Orthorhombic TaPt6Ga from first principles

This crystal was modelled from NbPt6Ga (P4/mmm) by replacing Nb by Ta, then rearranging the Ga and Ta atoms into a pattern of space group Cmmm.

Method
r2SCAN: meta-GGA DFT (VASP), gave the structure
PBEsol: plane-wave DFT (VASP), relaxed for itself
MACE-MPA-0: machine-learned potential, relaxed for itself

Computing times, on virtual CPUs of a shared Intel Xeon server
Method | k-points | One run
r2SCAN (VASP) | 6×5×6 | 4 min on 16 CPUs
PBEsol (VASP) | 6×5×6 | 3.6 min on 8 CPUs
MACE-MPA-0 | n/a | under 1 s on 1 CPU
One run is the wall time to compute the 24-atom cell from scratch, at fixed geometry with those k-points, plus any analysis of its bands, orbitals and charges, which differs between methods.

The density of states is a broadened average over interpolated bands, and can be 20% or more from the value at the Fermi level itself.

Properties
Formation energy (eV/atom): r2SCAN gives −0.617, PBEsol gives −0.603, MACE-MPA-0 gives −0.595
Volume per atom (Å³): r2SCAN gives 15.37, PBEsol gives 15.10, MACE-MPA-0 gives 15.57
Bulk modulus (GPa): MACE-MPA-0 gives 251
Density of states within 0.4 eV of E_F (states/eV per atom): r2SCAN gives 0.29, PBEsol gives 0.34

It has no band gap in r2SCAN, and the states at the Fermi level are mainly Pt d.

Stability
At 0 K, MACE-MPA-0 finds no imaginary vibration in a supercell of 48 atoms. In r2SCAN another ordering, of space group P4/mmm, lies 24 meV/atom lower.

Structure
Orthorhombic, Cmmm (No. 65), with a = 5.588 Å, b = 16.710 Å, c = 7.899 Å
Ga 4j (0, 0.3377, 1/2), 2a (0, 0, 0)
Ta 2d (0, 0, 1/2), 4i (0, 0.3291, 0)
Pt 4i (0, 0.1659, 0), 2b (0, 1/2, 0), 4j (0, 0.1658, 1/2), 2c (0, 1/2, 1/2), 8m (1/4, 1/4, 0.246), 16r (1/4, 0.0829, 0.250)